Relaxed structures: WSi2C3

The outermost plane of C on both faces of a (010) film of WSi2C3 was replaced by Ge or Sn. The film has 18 atoms in its cell. They relaxed, at the in-plane lattice that an earlier step gave it.

A (010) film of WSi2C3, about 14 Å thick (on the ordered crystal's own axes), relaxed in PBEsol:
18
Lattice="3.0403 0 0 0 4.6107 0 0 0 25.9971" pbc="T T F"
C 1.52 2.31 6.552
Si 0 1.552 7.035
C 0 0.131 8.207
W 1.52 3.362 8.215
Si 0 1.108 9.829
C 1.52 2.185 9.926
C 0 4.48 11.28
Si 1.52 3.382 11.392
W 0 0.94 12.999
C 1.52 2.383 12.999
Si 1.52 3.382 14.605
C 0 4.48 14.717
C 1.52 2.185 16.072
Si 0 1.108 16.168
C 0 0.131 17.79
W 1.52 3.362 17.782
Si 0 1.552 18.962
C 1.52 2.31 19.445

A (010) film of WSi2C3, about 14 Å thick (on the ordered crystal's own axes), relaxed in r2SCAN:
18
Lattice="3.0403 0 0 0 4.6107 0 0 0 25.9971" pbc="T T F"
C 1.52 2.284 6.527
Si 0 1.543 7.013
C 0 0.135 8.202
W 1.52 3.348 8.183
Si 0 1.118 9.814
C 1.52 2.192 9.922
C 0 4.488 11.264
Si 1.52 3.394 11.387
W 0 0.933 12.999
C 1.52 2.409 12.999
Si 1.52 3.394 14.61
C 0 4.488 14.733
C 1.52 2.192 16.075
Si 0 1.118 16.184
C 0 0.135 17.796
W 1.52 3.348 17.814
Si 0 1.543 18.984
C 1.52 2.284 19.47

A (010) film of WSi2C3, about 14 Å thick (on the ordered crystal's own axes), with Ge for the outermost C, relaxed in PBEsol:
18
Lattice="3.0403 0 0 0 4.6107 0 0 0 25.8927" pbc="T T F"
Ge 1.52 2.472 5.422
Si 0 1.462 7.059
W 1.52 3.31 8.047
C 0 0.044 8.269
Si 0 1.106 9.815
C 1.52 2.209 9.835
Si 1.52 3.394 11.327
C 0 4.491 11.262
W 0 0.971 12.946
C 1.52 2.398 12.946
Si 1.52 3.394 14.566
C 0 4.491 14.631
Si 0 1.106 16.077
C 1.52 2.209 16.058
C 0 0.044 17.623
W 1.52 3.31 17.846
Si 0 1.462 18.834
Ge 1.52 2.472 20.471

A (010) film of WSi2C3, about 14 Å thick (on the ordered crystal's own axes), with Ge for the outermost C, relaxed in r2SCAN:
18
Lattice="3.0403 0 0 0 4.6107 0 0 0 25.8927" pbc="T T F"
Ge 1.52 2.446 5.402
Si 0 1.463 7.037
W 1.52 3.308 8.015
C 0 0.055 8.253
Si 0 1.113 9.797
C 1.52 2.21 9.831
C 0 4.494 11.24
Si 1.52 3.399 11.322
W 0 0.953 12.946
C 1.52 2.414 12.946
Si 1.52 3.399 14.571
C 0 4.494 14.652
Si 0 1.113 16.096
C 1.52 2.21 16.062
C 0 0.055 17.64
W 1.52 3.308 17.877
Si 0 1.463 18.856
Ge 1.52 2.446 20.491

A (010) film of WSi2C3, about 14 Å thick (on the ordered crystal's own axes), with Sn for the outermost C, relaxed in PBEsol:
18
Lattice="3.0403 0 0 0 4.6107 0 0 0 25.8927" pbc="T T F"
Sn 1.52 2.542 5.127
Si 0 1.445 7.082
W 1.52 3.293 8.034
C 0 0.017 8.291
Si 0 1.105 9.82
C 1.52 2.208 9.835
Si 1.52 3.393 11.326
C 0 4.488 11.263
W 0 0.967 12.946
C 1.52 2.394 12.946
Si 1.52 3.393 14.566
C 0 4.488 14.63
Si 0 1.105 16.073
C 1.52 2.208 16.057
C 0 0.017 17.602
W 1.52 3.293 17.858
Si 0 1.445 18.811
Sn 1.52 2.542 20.766

A (010) film of WSi2C3, about 14 Å thick (on the ordered crystal's own axes), with Sn for the outermost C, relaxed in r2SCAN:
18
Lattice="3.0403 0 0 0 4.6107 0 0 0 25.8927" pbc="T T F"
Sn 1.52 2.463 5.092
Si 0 1.447 7.076
W 1.52 3.293 7.993
C 0 0.031 8.285
Si 0 1.121 9.802
C 1.52 2.218 9.83
C 0 4.502 11.245
Si 1.52 3.407 11.319
W 0 0.961 12.946
C 1.52 2.419 12.946
Si 1.52 3.407 14.573
C 0 4.502 14.648
Si 0 1.121 16.091
C 1.52 2.218 16.063
C 0 0.031 17.608
W 1.52 3.293 17.9
Si 0 1.447 18.817
Sn 1.52 2.463 20.801
